Relaxed structures: RuPtP

The outermost plane of Pt on both faces of a (110) film of RuPtP was replaced by Ni, Ir or Au. The film has 12 atoms in its cell. They relaxed, at the in-plane lattice that an earlier step gave it.

A (110) film of RuPtP, about 8 Å thick, relaxed in PBEsol:
12
Lattice="5.5488 0 0 0 3.9236 0 0 0 18.8847" pbc="T T F"
P 4.116 0 6.504
Pt 5.482 1.962 6.527
Ru 2.72 1.962 6.597
Ru 0.064 0 8.435
Pt 2.845 0 8.5
P 1.419 1.962 8.462
P 4.193 0 10.423
Pt 0.07 1.962 10.385
Ru 2.839 1.962 10.45
Ru 5.495 0 12.288
Pt 2.708 0 12.358
P 1.342 1.962 12.38

A (110) film of RuPtP, about 8 Å thick, with Ni for the outermost Pt, relaxed in PBEsol:
12
Lattice="5.5488 0 0 0 3.9236 0 0 0 18.8762" pbc="T T F"
P 4.184 0 6.58
Ru 2.821 1.962 6.607
Ni 5.426 1.962 6.733
Ru 0.037 0 8.45
P 1.37 1.962 8.389
Pt 2.809 0 8.51
Pt 0.035 1.962 10.366
Ru 2.811 1.962 10.426
P 4.144 0 10.487
Ni 2.652 0 12.143
Ru 0.046 0 12.269
P 1.409 1.962 12.296

A (110) film of RuPtP, about 8 Å thick, with Ir for the outermost Pt, relaxed in PBEsol:
12
Lattice="5.5488 0 0 0 3.9236 0 0 0 18.8762" pbc="T T F"
P 4.203 0 6.517
Ru 2.723 1.962 6.555
Ir 5.529 1.962 6.578
P 1.369 1.962 8.43
Ru 0.014 0 8.502
Pt 2.809 0 8.455
P 4.144 0 10.446
Pt 0.034 1.962 10.421
Ru 2.788 1.962 10.374
Ir 2.755 0 12.298
Ru 5.497 0 12.321
P 1.429 1.962 12.36

A (110) film of RuPtP, about 8 Å thick, with Au for the outermost Pt, relaxed in PBEsol:
12
Lattice="5.5488 0 0 0 3.9236 0 0 0 18.8762" pbc="T T F"
P 3.96 0 6.426
Au 5.45 1.962 6.355
Ru 2.661 1.962 6.599
Ru 0.15 0 8.316
Pt 2.898 0 8.511
P 1.527 1.962 8.557
P 4.301 0 10.32
Pt 0.124 1.962 10.365
Ru 2.924 1.962 10.56
Ru 5.435 0 12.278
Au 2.676 0 12.521
P 1.186 1.962 12.45
